Relaxed structures: TiTaSi4

Films of TiTaSi4 with (110) faces were cut to different thicknesses. Each has the bulk's composition, and bare surfaces. Indices refer to the conventional cell of the ordered crystal (C2/m). The in-plane lattice was held at the bulk's, and all atoms relaxed.

TiTaSi4 (C2/m), relaxed in PBE:
{"group": "C2/m", "cell": {"a": 13.794, "b": 3.558, "c": 7.196, "beta": 90.07}, "sites": [["Si", "4i", 0.058, 0.5, 0.3777], ["Si", "4i", 0.0596, 0.5, 0.8719], ["Si", "4i", 0.2477, 0, 0.872], ["Si", "4i", 0.248, 0.5, 0.6226], ["Ta", "4i", 0.1066, 0, 0.1251], ["Ti", "4i", 0.1051, 0, 0.6246]]}

The (110) surface of TiTaSi4 (C2/m), 3.4 Å film, relaxed in PBE:
12
Lattice="7.1964 0 0 -0.0079 7.1228 0 0 0 15.7212" pbc="T T F"
Ti 4.231 1.314 6.61
Ta 1.16 1.296 6.962
Si 2.827 3.464 6.979
Si 6.349 6.76 6.993
Si 4.135 5.864 7.094
Si 6.217 2.962 7.177
Si 0.972 3.272 8.544
Si 3.053 0.37 8.627
Si 4.361 2.77 8.742
Si 0.832 6.597 8.728
Ta 6.028 4.938 8.759
Ti 2.957 4.92 9.111

The (110) surface of TiTaSi4 (C2/m), 6.9 Å film, relaxed in PBE:
24
Lattice="7.1964 0 0 -0.0079 7.1228 0 0 0 19.1666" pbc="T T F"
Ti 4.472 1.348 6.721
Ta 0.919 1.374 6.779
Si 6.294 3.226 7.002
Si 2.694 3.286 7.009
Si 4.48 5.837 7.42
Si 0.902 5.86 7.444
Si 2.723 0.172 8.094
Si 6.27 0.194 8.062
Si 0.911 2.932 8.728
Si 4.482 2.883 8.693
Ta 6.292 4.847 9.186
Ti 2.689 4.866 9.196
Ta 0.897 0.498 9.981
Ti 4.499 0.479 9.97
Si 6.278 2.413 10.439
Si 2.707 2.462 10.474
Si 0.919 5.151 11.104
Si 4.466 5.173 11.072
Si 2.701 6.63 11.747
Si 6.278 6.608 11.723
Si 0.895 2.119 12.164
Si 4.495 2.059 12.157
Ti 2.716 3.997 12.446
Ta 6.27 3.971 12.388

The (110) surface of TiTaSi4 (C2/m), 10.3 Å film, relaxed in PBE:
36
Lattice="7.1964 0 0 -0.0079 7.1228 0 0 0 22.612" pbc="T T F"
Ti 4.487 1.362 6.73
Ta 0.908 1.37 6.783
Si 6.296 3.235 7.01
Si 2.694 3.279 7.017
Si 0.905 5.81 7.415
Si 4.476 5.785 7.408
Si 6.27 0.156 8.027
Si 2.723 0.147 8.057
Si 0.909 2.914 8.738
Si 4.484 2.877 8.702
Ta 6.294 4.844 9.212
Ti 2.689 4.86 9.219
Ta 0.894 0.507 9.972
Ti 4.501 0.496 9.952
Si 6.273 2.408 10.452
Si 2.712 2.459 10.458
Si 0.917 5.011 11.078
Si 4.468 5.017 11.077
Si 2.712 6.562 11.535
Si 6.264 6.568 11.534
Si 0.915 2.049 12.16
Si 4.477 1.998 12.154
Ta 6.294 3.949 12.64
Ti 2.688 3.96 12.66
Ta 0.886 6.735 13.4
Ti 4.492 6.719 13.393
Si 6.28 1.543 13.874
Si 2.704 1.579 13.91
Si 0.919 4.3 14.585
Si 4.465 4.309 14.555
Si 2.705 5.794 15.204
Si 6.275 5.769 15.197
Si 0.892 1.221 15.602
Si 4.494 1.177 15.595
Ta 6.281 3.086 15.829
Ti 2.702 3.094 15.882
